Relaxed structures: WSSe

In WSSe, every W atom was replaced by Nb, Mo or Re. Each began in the structure of WSSe, and the atoms and the lattice relaxed within its symmetry.

NbSSe (P3m1), relaxed in PBE+D3(BJ):
{"group": "P3m1", "cell": {"a": 3.368, "c": 24.382}, "sites": [["Nb", "1b", "1/3", "2/3", 0.3654], ["Nb", "1b", "1/3", "2/3", 0.8773], ["Nb", "1c", "2/3", "1/3", 0.1302], ["Nb", "1c", "2/3", "1/3", 0.6271], ["S", "1b", "1/3", "2/3", 0.1918], ["S", "1c", "2/3", "1/3", 0.304], ["S", "1c", "2/3", "1/3", 0.8141], ["S", "1c", "2/3", "1/3", 0.9405], ["Se", "1b", "1/3", "2/3", 0.0591], ["Se", "1b", "1/3", "2/3", 0.5571], ["Se", "1b", "1/3", "2/3", 0.6968], ["Se", "1c", "2/3", "1/3", 0.4365]]}

ReSSe (P3m1), held on the lattice of WSSe, spin-polarized, relaxed in PBE+D3(BJ):
{"group": "P3m1", "cell": {"a": 3.215, "c": 24.943}, "sites": [["Re", "1b", "1/3", "2/3", 0.3671], ["Re", "1b", "1/3", "2/3", 0.8773], ["Re", "1c", "2/3", "1/3", 0.1272], ["Re", "1c", "2/3", "1/3", 0.6285], ["S", "1b", "1/3", "2/3", 0.186], ["S", "1c", "2/3", "1/3", 0.3083], ["S", "1c", "2/3", "1/3", 0.8167], ["S", "1c", "2/3", "1/3", 0.9385], ["Se", "1b", "1/3", "2/3", 0.0553], ["Se", "1b", "1/3", "2/3", 0.5591], ["Se", "1b", "1/3", "2/3", 0.6971], ["Se", "1c", "2/3", "1/3", 0.4391]]}
